Relaxed structures: PdAu4

Films of PdAu4 with (001) faces were cut to different thicknesses. Each has the bulk's composition, and bare surfaces. Indices refer to the conventional cell of the ordered crystal (C2/m). On the cubic axes of the simpler crystal in which Pd and Au aren't told apart, (001) is of the type {311}. The in-plane lattice was held at the bulk's, and all atoms relaxed.

The (001) surface of PdAu4 (C2/m), 6.0 Å film, relaxed in PBEsol (Quantum ESPRESSO):
5
Lattice="2.9058 0 0 -1.4529 4.716 0 0 0 17.7422" pbc="T T F"
Au 1.453 1.222 6.597
Au 1.453 3.801 7.62
Pd 0 1.754 8.871
Au 0 4.422 10.122
Au 1.453 2.285 11.145

The (001) surface of PdAu4 (C2/m), 12.0 Å film, relaxed in PBEsol (Quantum ESPRESSO):
10
Lattice="2.9058 0 0 -1.4529 4.716 0 0 0 23.7469" pbc="T T F"
Au 1.453 1.201 6.625
Au 1.453 3.776 7.599
Pd 0 1.759 8.905
Au 0 4.352 10.034
Au 1.453 2.214 11.259
Au 0 0.085 12.488
Au 0 2.663 13.713
Pd 1.453 0.54 14.842
Au 1.453 3.24 16.147
Au 0 1.099 17.122

The (001) surface of PdAu4 (C2/m), 18.0 Å film, relaxed in PBEsol (Quantum ESPRESSO):
15
Lattice="2.9058 0 0 -1.4529 4.716 0 0 0 29.7515" pbc="T T F"
Au 1.453 1.223 6.614
Au 1.453 3.798 7.601
Pd 0 1.77 8.897
Au 0 4.364 10.037
Au 1.453 2.22 11.251
Au 0 0.086 12.501
Au 0 2.656 13.691
Pd 1.453 0.546 14.876
Au 1.453 3.151 16.06
Au 0 1.005 17.25
Au 0 3.587 18.501
Au 1.453 1.443 19.715
Pd 1.453 4.037 20.855
Au 0 2.009 22.15
Au 0 4.584 23.138
